Relaxed structures: Ti8Co6PdPt

In Ti8Co6PdPt, every Ti atom was replaced by Cr or Zr. Each began in the structure of Ti8Co6PdPt, and the atoms and the lattice relaxed within its symmetry.

Ti8Co6PdPt (P2/m), spin-polarized, relaxed in r2SCAN:
{"group": "P2/m", "cell": {"a": 7.439, "b": 4.297, "c": 7.444, "beta": 109.44}, "sites": [["Co", "1a", 0, 0, 0], ["Co", "1f", 0, 0.5, 0.5], ["Co", "2m", 0.2511, 0, 0.7508], ["Co", "2n", 0.2507, 0.5, 0.2497], ["Pd", "1g", 0.5, 0, 0.5], ["Pt", "1e", 0.5, 0.5, 0], ["Ti", "2m", 0.1142, 0, 0.3717], ["Ti", "2m", 0.3619, 0, 0.1217], ["Ti", "2n", 0.1127, 0.5, 0.8708], ["Ti", "2n", 0.3616, 0.5, 0.6199]]}

Cr8Co6PdPt (P2/m), spin-polarized, relaxed in PBEsol:
{"group": "P2/m", "cell": {"a": 7.046, "b": 4.063, "c": 7.062, "beta": 109.46}, "sites": [["Co", "1a", 0, 0, 0], ["Co", "1e", 0.5, 0.5, 0], ["Co", "2m", 0.2506, 0, 0.7519], ["Co", "2n", 0.2492, 0.5, 0.2477], ["Cr", "2m", 0.1204, 0, 0.3589], ["Cr", "2m", 0.371, 0, 0.1131], ["Cr", "2n", 0.129, 0.5, 0.8869], ["Cr", "2n", 0.3809, 0.5, 0.6403], ["Pd", "1g", 0.5, 0, 0.5], ["Pt", "1f", 0, 0.5, 0.5]]}

Zr8Co6PdPt (P2/m), spin-polarized, relaxed in PBEsol (doubtful):
{"group": "P2/m", "cell": {"a": 7.774, "b": 4.532, "c": 7.799, "beta": 109.27}, "sites": [["Co", "1a", 0, 0, 0], ["Co", "1f", 0, 0.5, 0.5], ["Co", "2m", 0.2507, 0, 0.7511], ["Co", "2n", 0.2477, 0.5, 0.2483], ["Pd", "1g", 0.5, 0, 0.5], ["Pt", "1e", 0.5, 0.5, 0], ["Zr", "2m", 0.1136, 0, 0.3719], ["Zr", "2m", 0.362, 0, 0.1213], ["Zr", "2n", 0.1135, 0.5, 0.8702], ["Zr", "2n", 0.362, 0.5, 0.6195]]}

Cr8Co6PdPt (P2/m), held on the lattice of Ti8Co6PdPt, spin-polarized, relaxed in r2SCAN:
{"group": "P2/m", "cell": {"a": 7.439, "b": 4.296, "c": 7.444, "beta": 109.44}, "sites": [["Co", "1a", 0, 0, 0], ["Co", "1f", 0, 0.5, 0.5], ["Co", "2m", 0.2439, 0, 0.7483], ["Co", "2n", 0.2434, 0.5, 0.2476], ["Cr", "2m", 0.1114, 0, 0.3702], ["Cr", "2m", 0.3594, 0, 0.119], ["Cr", "2n", 0.1131, 0.5, 0.8711], ["Cr", "2n", 0.3594, 0.5, 0.6207], ["Pd", "1g", 0.5, 0, 0.5], ["Pt", "1e", 0.5, 0.5, 0]]}

Cr8Co6PdPt (P2/m), held on the lattice of Ti8Co6PdPt, spin-polarized, relaxed in PBEsol:
{"group": "P2/m", "cell": {"a": 7.269, "b": 4.263, "c": 7.289, "beta": 108.46}, "sites": [["Co", "1a", 0, 0, 0], ["Co", "1f", 0, 0.5, 0.5], ["Co", "2m", 0.244, 0, 0.7479], ["Co", "2n", 0.2436, 0.5, 0.247], ["Cr", "2m", 0.1126, 0, 0.3703], ["Cr", "2m", 0.3597, 0, 0.1191], ["Cr", "2n", 0.1135, 0.5, 0.8709], ["Cr", "2n", 0.3598, 0.5, 0.6199], ["Pd", "1g", 0.5, 0, 0.5], ["Pt", "1e", 0.5, 0.5, 0]]}
